Relaxed structures: In2Ga3AlN6

In In2Ga3AlN6, every N atom was replaced by P, As or Sb. Each began in the structure of In2Ga3AlN6, and the atoms and the lattice relaxed within its symmetry.

In2Ga3AlN6 (P3m1), relaxed in r2SCAN+rVV10:
{"group": "P3m1", "cell": {"a": 3.275, "c": 16.125}, "sites": [["Al", "1a", 0, 0, 0.9997], ["Ga", "1c", "2/3", "1/3", 0.1544], ["Ga", "1c", "2/3", "1/3", 0.4997], ["Ga", "1c", "2/3", "1/3", 0.8447], ["In", "1a", 0, 0, 0.3269], ["In", "1a", 0, 0, 0.6719], ["N", "1a", 0, 0, 0.1922], ["N", "1a", 0, 0, 0.5372], ["N", "1a", 0, 0, 0.8831], ["N", "1c", "2/3", "1/3", 0.0337], ["N", "1c", "2/3", "1/3", 0.3807], ["N", "1c", "2/3", "1/3", 0.7257]]}

In2Ga3AlP6 (P3m1), relaxed in r2SCAN:
{"group": "P3m1", "cell": {"a": 3.951, "c": 19.616}, "sites": [["Al", "1a", 0, 0, 0], ["Ga", "1c", "2/3", "1/3", 0.1598], ["Ga", "1c", "2/3", "1/3", 0.4999], ["Ga", "1c", "2/3", "1/3", 0.8394], ["In", "1a", 0, 0, 0.329], ["In", "1a", 0, 0, 0.6687], ["P", "1a", 0, 0, 0.1988], ["P", "1a", 0, 0, 0.5385], ["P", "1a", 0, 0, 0.8786], ["P", "1c", "2/3", "1/3", 0.0386], ["P", "1c", "2/3", "1/3", 0.3796], ["P", "1c", "2/3", "1/3", 0.7192]]}

In2Ga3AlP6 (P3m1), relaxed in PBE:
{"group": "P3m1", "cell": {"a": 3.987, "c": 19.766}, "sites": [["Al", "1a", 0, 0, 0.0001], ["Ga", "1c", "2/3", "1/3", 0.1596], ["Ga", "1c", "2/3", "1/3", 0.4999], ["Ga", "1c", "2/3", "1/3", 0.8397], ["In", "1a", 0, 0, 0.329], ["In", "1a", 0, 0, 0.669], ["P", "1a", 0, 0, 0.1986], ["P", "1a", 0, 0, 0.5386], ["P", "1a", 0, 0, 0.8789], ["P", "1c", "2/3", "1/3", 0.0381], ["P", "1c", "2/3", "1/3", 0.3793], ["P", "1c", "2/3", "1/3", 0.7192]]}

In2Ga3AlAs6 (P3m1), relaxed in r2SCAN:
{"group": "P3m1", "cell": {"a": 4.098, "c": 20.341}, "sites": [["Al", "1a", 0, 0, 0.0001], ["As", "1a", 0, 0, 0.1993], ["As", "1a", 0, 0, 0.5387], ["As", "1a", 0, 0, 0.8785], ["As", "1c", "2/3", "1/3", 0.0386], ["As", "1c", "2/3", "1/3", 0.3792], ["As", "1c", "2/3", "1/3", 0.7187], ["Ga", "1c", "2/3", "1/3", 0.16], ["Ga", "1c", "2/3", "1/3", 0.4999], ["Ga", "1c", "2/3", "1/3", 0.8391], ["In", "1a", 0, 0, 0.3292], ["In", "1a", 0, 0, 0.6687]]}

In2Ga3AlAs6 (P3m1), relaxed in PBE:
{"group": "P3m1", "cell": {"a": 4.152, "c": 20.594}, "sites": [["Al", "1a", 0, 0, 0.0001], ["As", "1a", 0, 0, 0.1991], ["As", "1a", 0, 0, 0.5389], ["As", "1a", 0, 0, 0.8788], ["As", "1c", "2/3", "1/3", 0.0381], ["As", "1c", "2/3", "1/3", 0.379], ["As", "1c", "2/3", "1/3", 0.7188], ["Ga", "1c", "2/3", "1/3", 0.1598], ["Ga", "1c", "2/3", "1/3", 0.5], ["Ga", "1c", "2/3", "1/3", 0.8396], ["In", "1a", 0, 0, 0.3289], ["In", "1a", 0, 0, 0.6688]]}

In2Ga3AlSb6 (P3m1), relaxed in r2SCAN:
{"group": "P3m1", "cell": {"a": 4.429, "c": 21.96}, "sites": [["Al", "1a", 0, 0, 0.0001], ["Ga", "1c", "2/3", "1/3", 0.1614], ["Ga", "1c", "2/3", "1/3", 0.5001], ["Ga", "1c", "2/3", "1/3", 0.8384], ["In", "1a", 0, 0, 0.3294], ["In", "1a", 0, 0, 0.668], ["Sb", "1a", 0, 0, 0.2004], ["Sb", "1a", 0, 0, 0.5389], ["Sb", "1a", 0, 0, 0.8776], ["Sb", "1c", "2/3", "1/3", 0.0395], ["Sb", "1c", "2/3", "1/3", 0.3788], ["Sb", "1c", "2/3", "1/3", 0.7173]]}

In2Ga3AlSb6 (P3m1), relaxed in PBE:
{"group": "P3m1", "cell": {"a": 4.482, "c": 22.201}, "sites": [["Al", "1a", 0, 0, 0.0001], ["Ga", "1c", "2/3", "1/3", 0.1612], ["Ga", "1c", "2/3", "1/3", 0.5001], ["Ga", "1c", "2/3", "1/3", 0.8387], ["In", "1a", 0, 0, 0.3294], ["In", "1a", 0, 0, 0.6682], ["Sb", "1a", 0, 0, 0.2003], ["Sb", "1a", 0, 0, 0.539], ["Sb", "1a", 0, 0, 0.8779], ["Sb", "1c", "2/3", "1/3", 0.0391], ["Sb", "1c", "2/3", "1/3", 0.3786], ["Sb", "1c", "2/3", "1/3", 0.7173]]}

In2Ga3AlSb6 (P3m1), relaxed in r2SCAN+rVV10:
{"group": "P3m1", "cell": {"a": 4.407, "c": 21.868}, "sites": [["Al", "1a", 0, 0, 0.0001], ["Ga", "1c", "2/3", "1/3", 0.1615], ["Ga", "1c", "2/3", "1/3", 0.5001], ["Ga", "1c", "2/3", "1/3", 0.8384], ["In", "1a", 0, 0, 0.3293], ["In", "1a", 0, 0, 0.6678], ["Sb", "1a", 0, 0, 0.2005], ["Sb", "1a", 0, 0, 0.5389], ["Sb", "1a", 0, 0, 0.8775], ["Sb", "1c", "2/3", "1/3", 0.0397], ["Sb", "1c", "2/3", "1/3", 0.3789], ["Sb", "1c", "2/3", "1/3", 0.7173]]}
